AuGaGeTe4 (Ama2)

AuGaGeTe4 was built from AuGaGeSe4 (I-4; itself made from CuAlGeSe4 by substitution) by replacing Se by Te, then rearranging the Ge and Au atoms into a pattern of space group Ama2.

We optimised the atoms and lattice with plane-wave PBE, keeping the symmetry.

Computing times, on virtual CPUs of a shared Intel Xeon (Granite Rapids) server
Method | k-points | One run
PBE | 5×5×4 | 3.7 min on 2 CPUs
One run is the wall time to compute the 14-atom cell from scratch, at fixed geometry with those k-points, plus any analysis of its bands, orbitals and charges, which differs between methods.

The density of states is a broadened average over interpolated bands, and can be 20% or more from the value at the Fermi level itself. In PBE another ordering, of space group C2, lies 69 meV/atom lower.

{"space_group": "Ama2 (No. 40)", "abc_angstrom": [8.647, 8.65, 12.164], "angles": [90, 90, 90], "sites": [["Ga", "4b", 0.25, 0.2779, 0.2505], ["Ge", "4a", 0, 0, 0.5082], ["Au", "4a", 0, 0, 0.9919], ["Te", "4b", 0.25, 0.0365, 0.8621], ["Te", "4b", 0.75, 0.0011, 0.3642], ["Te", "8c", 0.5145, 0.2439, 0.1366]]}

Method | Formation energy (eV/atom) | Volume per atom (Å³) | Density of states within 0.4 eV of E_F (states/eV per atom)
PBE | −0.098 | 32.50 | 0.50

It has no band gap in PBE, and the states at the Fermi level are mainly Te p. The machine-learned potential PET-MAD-S 1.6 has no result, as it relaxes the crystal to another structure.